Relaxed structures: Pt3Ag

In Pt3Ag, every Ag atom was replaced by Li, Zn or Pb. Each began in the structure of Pt3Ag, and the atoms and the lattice relaxed within its symmetry.

Pt3Zn (Pm-3m), held on the lattice of Pt3Ag, relaxed in PBEsol (VASP):
{"group": "Pm-3m", "cell": {"a": 3.937}, "sites": [["Pt", "3c", 0, 0.5, 0.5], ["Zn", "1a", 0, 0, 0]]}
